Relaxed structures: CaYPt4In2

In CaYPt4In2, every In atom was replaced by Zn or Ga. Each began in the structure of CaYPt4In2, and the atoms and the lattice relaxed within its symmetry.

CaYPt4In2 (P-6m2), relaxed in N12 (VASP):
{"group": "P-6m2", "cell": {"a": 4.56, "c": 8.867}, "sites": [["Ca", "1a", 0, 0, 0], ["In", "2i", "2/3", "1/3", 0.2459], ["Pt", "2g", 0, 0, 0.3408], ["Pt", "2h", "1/3", "2/3", 0.1663], ["Y", "1d", "1/3", "2/3", 0.5]]}

CaYPt4In2 (P-6m2), relaxed in optB88-vdW (VASP):
{"group": "P-6m2", "cell": {"a": 4.587, "c": 9.067}, "sites": [["Ca", "1a", 0, 0, 0], ["In", "2i", "2/3", "1/3", 0.2436], ["Pt", "2g", 0, 0, 0.3453], ["Pt", "2h", "1/3", "2/3", 0.1607], ["Y", "1d", "1/3", "2/3", 0.5]]}

CaYPt4In2 (P-6m2), relaxed in r2SCAN+SOC (our DFT code):
{"group": "P-6m2", "cell": {"a": 4.551, "c": 9.01}, "sites": [["Ca", "1a", 0, 0, 0], ["In", "2i", "2/3", "1/3", 0.2442], ["Pt", "2g", 0, 0, 0.3437], ["Pt", "2h", "1/3", "2/3", 0.1632], ["Y", "1d", "1/3", "2/3", 0.5]]}

CaYPt4In2 (P-6m2), relaxed in HSE06 (our DFT code):
{"group": "P-6m2", "cell": {"a": 4.564, "c": 9.019}, "sites": [["Ca", "1a", 0, 0, 0], ["In", "2i", "2/3", "1/3", 0.245], ["Pt", "2g", 0, 0, 0.343], ["Pt", "2h", "1/3", "2/3", 0.1659], ["Y", "1d", "1/3", "2/3", 0.5]]}

CaYPt4In2 (P-6m2), relaxed in HSE12s (our DFT code):
{"group": "P-6m2", "cell": {"a": 4.568, "c": 9.005}, "sites": [["Ca", "1a", 0, 0, 0], ["In", "2i", "2/3", "1/3", 0.246], ["Pt", "2g", 0, 0, 0.3413], ["Pt", "2h", "1/3", "2/3", 0.1705], ["Y", "1d", "1/3", "2/3", 0.5]]}

CaYPt4In2 (P-6m2), relaxed in BLYP (SIESTA):
{"group": "P-6m2", "cell": {"a": 4.661, "c": 9.294}, "sites": [["Ca", "1a", 0, 0, 0], ["In", "2i", "2/3", "1/3", 0.2437], ["Pt", "2g", 0, 0, 0.3482], ["Pt", "2h", "1/3", "2/3", 0.1606], ["Y", "1d", "1/3", "2/3", 0.5]]}

CaYPt4Zn2 (P-6m2), relaxed in PBEsol (our DFT code):
{"group": "P-6m2", "cell": {"a": 4.345, "c": 8.963}, "sites": [["Ca", "1a", 0, 0, 0], ["Pt", "2g", 0, 0, 0.3352], ["Pt", "2h", "1/3", "2/3", 0.1782], ["Y", "1d", "1/3", "2/3", 0.5], ["Zn", "2i", "2/3", "1/3", 0.2483]]}

CaYPt4Zn2 (P-6m2), relaxed in N12 (VASP):
{"group": "P-6m2", "cell": {"a": 4.366, "c": 8.946}, "sites": [["Ca", "1a", 0, 0, 0], ["Pt", "2g", 0, 0, 0.3347], ["Pt", "2h", "1/3", "2/3", 0.177], ["Y", "1d", "1/3", "2/3", 0.5], ["Zn", "2i", "2/3", "1/3", 0.2499]]}

CaYPt4Zn2 (P-6m2), relaxed in optB88-vdW (VASP):
{"group": "P-6m2", "cell": {"a": 4.406, "c": 9.052}, "sites": [["Ca", "1a", 0, 0, 0], ["Pt", "2g", 0, 0, 0.3379], ["Pt", "2h", "1/3", "2/3", 0.1739], ["Y", "1d", "1/3", "2/3", 0.5], ["Zn", "2i", "2/3", "1/3", 0.2451]]}

CaYPt4Zn2 (P-6m2), relaxed in r2SCAN+SOC (our DFT code):
{"group": "P-6m2", "cell": {"a": 4.36, "c": 9.11}, "sites": [["Ca", "1a", 0, 0, 0], ["Pt", "2g", 0, 0, 0.3348], ["Pt", "2h", "1/3", "2/3", 0.1821], ["Y", "1d", "1/3", "2/3", 0.5], ["Zn", "2i", "2/3", "1/3", 0.2479]]}

CaYPt4Zn2 (P-6m2), relaxed in HSE06 (our DFT code):
{"group": "P-6m2", "cell": {"a": 4.382, "c": 9.181}, "sites": [["Ca", "1a", 0, 0, 0], ["Pt", "2g", 0, 0, 0.3394], ["Pt", "2h", "1/3", "2/3", 0.1863], ["Y", "1d", "1/3", "2/3", 0.5], ["Zn", "2i", "2/3", "1/3", 0.2489]]}

CaYPt4Zn2 (P-6m2), relaxed in HSE12s (our DFT code):
{"group": "P-6m2", "cell": {"a": 4.382, "c": 9.18}, "sites": [["Ca", "1a", 0, 0, 0], ["Pt", "2g", 0, 0, 0.3388], ["Pt", "2h", "1/3", "2/3", 0.186], ["Y", "1d", "1/3", "2/3", 0.5], ["Zn", "2i", "2/3", "1/3", 0.249]]}

CaYPt4Zn2 (P-6m2), relaxed in BLYP (SIESTA):
{"group": "P-6m2", "cell": {"a": 4.473, "c": 9.249}, "sites": [["Ca", "1a", 0, 0, 0], ["Pt", "2g", 0, 0, 0.3396], ["Pt", "2h", "1/3", "2/3", 0.1772], ["Y", "1d", "1/3", "2/3", 0.5], ["Zn", "2i", "2/3", "1/3", 0.2466]]}

CaYPt4Ga2 (P-6m2), relaxed in PBEsol (our DFT code):
{"group": "P-6m2", "cell": {"a": 4.326, "c": 9.092}, "sites": [["Ca", "1a", 0, 0, 0], ["Ga", "2i", "2/3", "1/3", 0.2463], ["Pt", "2g", 0, 0, 0.3359], ["Pt", "2h", "1/3", "2/3", 0.1759], ["Y", "1d", "1/3", "2/3", 0.5]]}

CaYPt4Ga2 (P-6m2), relaxed in N12 (VASP):
{"group": "P-6m2", "cell": {"a": 4.34, "c": 9.077}, "sites": [["Ca", "1a", 0, 0, 0], ["Ga", "2i", "2/3", "1/3", 0.2482], ["Pt", "2g", 0, 0, 0.3347], ["Pt", "2h", "1/3", "2/3", 0.1762], ["Y", "1d", "1/3", "2/3", 0.5]]}

CaYPt4Ga2 (P-6m2), relaxed in HSE12s (our DFT code):
{"group": "P-6m2", "cell": {"a": 4.362, "c": 9.264}, "sites": [["Ca", "1a", 0, 0, 0], ["Ga", "2i", "2/3", "1/3", 0.2501], ["Pt", "2g", 0, 0, 0.332], ["Pt", "2h", "1/3", "2/3", 0.1865], ["Y", "1d", "1/3", "2/3", 0.5]]}
